Relaxed structures: Mn3Fe4

Films of Mn3Fe4 were cut with (001) or (101) faces. Each has the bulk's composition, and bare surfaces. Indices refer to the conventional cell of the ordered crystal (I4/mmm). On the cubic axes of the simpler crystal in which Mn and Fe aren't told apart, (001) is of the type {100} and (101) is of the type {710}. The in-plane lattice was held at the bulk's, and all atoms relaxed.

The (001) surface of Mn3Fe4 (I4/mmm), 9.8 Å film, spin-polarized, relaxed in r2SCAN:
7
Lattice="2.8083 0 0 0 2.8083 0 0 0 21.5011" pbc="T T F"
Mn 0 0 6.207
Fe 1.404 1.404 7.84
Fe 0 0 9.329
Mn 1.404 1.404 10.751
Fe 0 0 12.172
Fe 1.404 1.404 13.661
Mn 0 0 15.294

The (001) surface of Mn3Fe4 (I4/mmm), 9.8 Å film, spin-polarized, relaxed in PBEsol:
7
Lattice="2.7605 0 0 0 2.7605 0 0 0 21.5011" pbc="T T F"
Mn 0 0 6.452
Fe 1.38 1.38 7.964
Fe 0 0 9.348
Mn 1.38 1.38 10.751
Fe 0 0 12.153
Fe 1.38 1.38 13.537
Mn 0 0 15.049

The (101) surface of Mn3Fe4 (I4/mmm), 8.2 Å film, spin-polarized, relaxed in r2SCAN:
21
Lattice="2.8083 0 0 -1.4041 10.1709 0 0 0 20.8135" pbc="T T F"
Fe 1.404 1.676 5.995
Mn 1.404 4.371 6.317
Fe 1.404 7.087 6.925
Mn 1.404 9.831 6.929
Fe 0 2.577 7.639
Mn 0 5.479 8.339
Fe 0 8.265 8.516
Fe 1.404 0.82 8.875
Mn 1.404 3.481 9.584
Fe 1.404 6.876 10.044
Mn 1.404 9.387 10.407
Fe 0 1.727 10.769
Mn 0 5.122 11.229
Fe 0 7.783 11.939
Fe 1.404 0.338 12.298
Mn 1.404 3.124 12.475
Fe 1.404 6.026 13.174
Fe 0 1.516 13.888
Mn 1.404 8.943 13.885
Mn 0 4.232 14.496
Fe 0 6.927 14.819

The (101) surface of Mn3Fe4 (I4/mmm), 8.2 Å film, spin-polarized, relaxed in PBEsol:
21
Lattice="2.7605 0 0 -1.3802 9.9405 0 0 0 20.8135" pbc="T T F"
Fe 1.38 1.43 6.491
Mn 1.38 4.12 6.814
Fe 1.38 6.792 7.314
Mn 1.38 9.543 7.525
Fe 0 2.435 8.062
Mn 0 5.19 8.548
Fe 0 7.979 8.828
Fe 1.38 0.806 9.188
Mn 1.38 3.624 9.639
Fe 1.38 6.446 10.049
Mn 1.38 9.174 10.407
Fe 0 1.962 10.765
Mn 0 4.784 11.175
Fe 0 7.602 11.626
Fe 1.38 0.429 11.985
Mn 1.38 3.218 12.266
Fe 1.38 5.973 12.751
Mn 1.38 8.806 13.289
Fe 0 1.616 13.499
Mn 0 4.288 14
Fe 0 6.978 14.322
